Relaxed structures: Co

A uniaxial stress strained pure Co along [001]. Positive strain is tensile. The atoms and the rest of the lattice relaxed, so that the only stress is the imposed one.

Co (Fm-3m), spin-polarized, relaxed in PBEsol (our DFT code):
{"group": "Fm-3m", "cell": {"a": 3.47}, "sites": [["Co", "4a", 0, 0, 0]]}

Co (Fm-3m), -1% uniaxial strain along [001], spin-polarized, relaxed in PBEsol (our DFT code):
{"group": "I4/mmm", "cell": {"a": 2.463, "c": 3.435}, "sites": [["Co", "2a", 0, 0, 0]]}

Co (Fm-3m), -1% uniaxial strain along [001], spin-polarized, relaxed in LDA (VASP):
{"group": "I4/mmm", "cell": {"a": 2.428, "c": 3.387}, "sites": [["Co", "2a", 0, 0, 0]]}

Co (Fm-3m), -2% uniaxial strain along [001], spin-polarized, relaxed in PBEsol (our DFT code):
{"group": "I4/mmm", "cell": {"a": 2.473, "c": 3.401}, "sites": [["Co", "2a", 0, 0, 0]]}

Co (Fm-3m), -2% uniaxial strain along [001], spin-polarized, relaxed in LDA (VASP):
{"group": "I4/mmm", "cell": {"a": 2.438, "c": 3.353}, "sites": [["Co", "2a", 0, 0, 0]]}

Co (Fm-3m), -3% uniaxial strain along [001], spin-polarized, relaxed in PBEsol (our DFT code):
{"group": "I4/mmm", "cell": {"a": 2.483, "c": 3.366}, "sites": [["Co", "2a", 0, 0, 0]]}

Co (Fm-3m), -3% uniaxial strain along [001], spin-polarized, relaxed in LDA (VASP):
{"group": "I4/mmm", "cell": {"a": 2.448, "c": 3.319}, "sites": [["Co", "2a", 0, 0, 0]]}

Co (Fm-3m), -3% uniaxial strain along [001], other dimensions held, spin-polarized, relaxed in PBEsol (our DFT code):
{"group": "I4/mmm", "cell": {"a": 2.454, "c": 3.366}, "sites": [["Co", "2a", 0, 0, 0]]}

Co (Fm-3m), -3% uniaxial strain along [001], other dimensions held, spin-polarized, relaxed in LDA (VASP):
{"group": "I4/mmm", "cell": {"a": 2.419, "c": 3.319}, "sites": [["Co", "2a", 0, 0, 0]]}
